Relaxed structures: TiVGe

Shear strain was applied to TiVGe between [001] and [110]. The strain is the decrease of the right angle between them, in hundredths of a radian. Indices refer to the conventional cell of the ordered crystal (P4/nmm). Only the atoms relaxed in the strained cells.

TiVGe (P4/nmm), relaxed in SG4 (VASP):
{"group": "P4/nmm", "origin": 2, "cell": {"a": 3.546, "c": 7.006}, "sites": [["Ge", "2c", 0.25, 0.25, 0.2644], ["Ti", "2c", 0.25, 0.25, 0.6378], ["V", "2a", 0.25, 0.75, 0]]}

TiVGe (P4/nmm), +1.2% shear strain between [001] and [110], relaxed in r2SCAN (our DFT code):
{"group": "C2/m", "cell": {"a": 5.048, "b": 5.048, "c": 7.041, "beta": 90.69}, "sites": [["Ge", "4i", 0.2486, 0, 0.736], ["Ti", "4i", 0.2482, 0.5, 0.638], ["V", "4g", 0, 0.2495, 0]]}

TiVGe (P4/nmm), +1.2% shear strain between [001] and [110], relaxed in PBEsol (our DFT code):
{"group": "C2/m", "cell": {"a": 5.008, "b": 5.008, "c": 7.001, "beta": 90.69}, "sites": [["Ge", "4i", 0.2484, 0, 0.7353], ["Ti", "4i", 0.2479, 0.5, 0.6379], ["V", "4g", 0, 0.2496, 0]]}

TiVGe (P4/nmm), +1.2% shear strain between [001] and [110], relaxed in SG4 (VASP):
{"group": "C2/m", "cell": {"a": 5.015, "b": 5.015, "c": 7.007, "beta": 90.69}, "sites": [["Ge", "4i", 0.2484, 0, 0.7355], ["Ti", "4i", 0.2479, 0.5, 0.6378], ["V", "4g", 0, 0.2496, 0]]}

TiVGe (P4/nmm), +1.2% shear strain between [001] and [110], relaxed in r2SCAN+SOC (our DFT code):
{"group": "C2/m", "cell": {"a": 5.048, "b": 5.048, "c": 7.041, "beta": 90.69}, "sites": [["Ge", "4i", 0.2486, 0, 0.736], ["Ti", "4i", 0.2482, 0.5, 0.638], ["V", "4g", 0, 0.2495, 0]]}

TiVGe (P4/nmm), +1.2% shear strain between [001] and [110], relaxed in HSE06 (our DFT code):
{"group": "C2/m", "cell": {"a": 5.026, "b": 5.026, "c": 7.017, "beta": 90.69}, "sites": [["Ge", "4i", 0.2488, 0, 0.7375], ["Ti", "4i", 0.2485, 0.5, 0.6366], ["V", "4g", 0, 0.2496, 0]]}

TiVGe (P4/nmm), +2.4% shear strain between [001] and [110], relaxed in r2SCAN (our DFT code):
{"group": "C2/m", "cell": {"a": 5.049, "b": 5.048, "c": 7.041, "beta": 91.38}, "sites": [["Ge", "4i", 0.2473, 0, 0.736], ["Ti", "4i", 0.2464, 0.5, 0.6381], ["V", "4g", 0, 0.2491, 0]]}

TiVGe (P4/nmm), +2.4% shear strain between [001] and [110], relaxed in PBEsol (our DFT code):
{"group": "C2/m", "cell": {"a": 5.008, "b": 5.008, "c": 7.002, "beta": 91.38}, "sites": [["Ge", "4i", 0.2469, 0, 0.7353], ["Ti", "4i", 0.2457, 0.5, 0.6379], ["V", "4g", 0, 0.2491, 0]]}

TiVGe (P4/nmm), +2.4% shear strain between [001] and [110], relaxed in SG4 (VASP):
{"group": "C2/m", "cell": {"a": 5.015, "b": 5.015, "c": 7.007, "beta": 91.38}, "sites": [["Ge", "4i", 0.2469, 0, 0.7355], ["Ti", "4i", 0.2457, 0.5, 0.6379], ["V", "4g", 0, 0.2491, 0]]}

TiVGe (P4/nmm), +2.4% shear strain between [001] and [110], relaxed in r2SCAN+SOC (our DFT code):
{"group": "C2/m", "cell": {"a": 5.048, "b": 5.048, "c": 7.041, "beta": 91.38}, "sites": [["Ge", "4i", 0.2472, 0, 0.736], ["Ti", "4i", 0.2464, 0.5, 0.6381], ["V", "4g", 0, 0.2491, 0]]}

TiVGe (P4/nmm), +2.4% shear strain between [001] and [110], relaxed in HSE06 (our DFT code):
{"group": "C2/m", "cell": {"a": 5.026, "b": 5.026, "c": 7.017, "beta": 91.38}, "sites": [["Ge", "4i", 0.2476, 0, 0.7374], ["Ti", "4i", 0.2469, 0.5, 0.6366], ["V", "4g", 0, 0.2491, 0]]}

TiVGe (P4/nmm), +3.6% shear strain between [001] and [110], relaxed in r2SCAN (our DFT code):
{"group": "C2/m", "cell": {"a": 5.049, "b": 5.048, "c": 7.042, "beta": 92.06}, "sites": [["Ge", "4i", 0.2459, 0, 0.7359], ["Ti", "4i", 0.2445, 0.5, 0.6382], ["V", "4g", 0, 0.2486, 0]]}

TiVGe (P4/nmm), +3.6% shear strain between [001] and [110], relaxed in PBEsol (our DFT code):
{"group": "C2/m", "cell": {"a": 5.009, "b": 5.008, "c": 7.002, "beta": 92.06}, "sites": [["Ge", "4i", 0.2453, 0, 0.7351], ["Ti", "4i", 0.2436, 0.5, 0.6381], ["V", "4g", 0, 0.2487, 0]]}

TiVGe (P4/nmm), +3.6% shear strain between [001] and [110], relaxed in SG4 (VASP):
{"group": "C2/m", "cell": {"a": 5.016, "b": 5.015, "c": 7.008, "beta": 92.06}, "sites": [["Ge", "4i", 0.2454, 0, 0.7354], ["Ti", "4i", 0.2436, 0.5, 0.638], ["V", "4g", 0, 0.2487, 0]]}

TiVGe (P4/nmm), +3.6% shear strain between [001] and [110], relaxed in r2SCAN+SOC (our DFT code):
{"group": "C2/m", "cell": {"a": 5.049, "b": 5.048, "c": 7.042, "beta": 92.06}, "sites": [["Ge", "4i", 0.2459, 0, 0.7359], ["Ti", "4i", 0.2445, 0.5, 0.6382], ["V", "4g", 0, 0.2486, 0]]}

TiVGe (P4/nmm), +3.6% shear strain between [001] and [110], relaxed in HSE06 (our DFT code):
{"group": "C2/m", "cell": {"a": 5.026, "b": 5.026, "c": 7.018, "beta": 92.06}, "sites": [["Ge", "4i", 0.2464, 0, 0.7373], ["Ti", "4i", 0.2454, 0.5, 0.6367], ["V", "4g", 0, 0.2486, 0]]}
